Relaxed structures: CaAgSb

In CaAgSb, every Sb atom was replaced by P, As or Bi. Each began in the structure of CaAgSb, and the atoms and the lattice relaxed within its symmetry.

CaAgSb (F-43m), relaxed in vdW-DF-cx (SIESTA):
{"group": "F-43m", "cell": {"a": 6.737}, "sites": [["Ag", "4c", 0.25, 0.25, 0.25], ["Ca", "4a", 0, 0, 0], ["Sb", "4b", 0, 0, 0.5]]}

CaAgP (F-43m), unstable to distortion according to a learned potential, relaxed in r2SCAN (VASP):
{"group": "F-43m", "cell": {"a": 6.403}, "sites": [["Ag", "4c", 0.25, 0.25, 0.25], ["Ca", "4a", 0, 0, 0], ["P", "4b", 0, 0, 0.5]]}

CaAgP (F-43m), unstable to distortion according to a learned potential, relaxed in PBEsol (Quantum ESPRESSO):
{"group": "F-43m", "cell": {"a": 6.33}, "sites": [["Ag", "4c", 0.25, 0.25, 0.25], ["Ca", "4a", 0, 0, 0], ["P", "4b", 0, 0, 0.5]]}

CaAgP (F-43m), unstable to distortion according to a learned potential, relaxed in r2SCAN+D3(BJ) (GPAW):
{"group": "F-43m", "cell": {"a": 6.363}, "sites": [["Ag", "4c", 0.25, 0.25, 0.25], ["Ca", "4a", 0, 0, 0], ["P", "4b", 0, 0, 0.5]]}

CaAgP (F-43m), unstable to distortion according to a learned potential, relaxed in vdW-DF-cx (SIESTA):
{"group": "F-43m", "cell": {"a": 6.356}, "sites": [["Ag", "4c", 0.25, 0.25, 0.25], ["Ca", "4a", 0, 0, 0], ["P", "4b", 0, 0, 0.5]]}

CaAgAs (F-43m), relaxed in vdW-DF-cx (SIESTA):
{"group": "F-43m", "cell": {"a": 6.491}, "sites": [["Ag", "4c", 0.25, 0.25, 0.25], ["As", "4b", 0, 0, 0.5], ["Ca", "4a", 0, 0, 0]]}

CaAgBi (F-43m), relaxed in vdW-DF-cx (SIESTA):
{"group": "F-43m", "cell": {"a": 6.871}, "sites": [["Ag", "4c", 0.25, 0.25, 0.25], ["Bi", "4b", 0, 0, 0.5], ["Ca", "4a", 0, 0, 0]]}

CaAgAs (F-43m), held on the lattice of CaAgSb, relaxed in vdW-DF-cx (SIESTA):
{"group": "F-43m", "cell": {"a": 6.737}, "sites": [["Ag", "4c", 0.25, 0.25, 0.25], ["As", "4b", 0, 0, 0.5], ["Ca", "4a", 0, 0, 0]]}
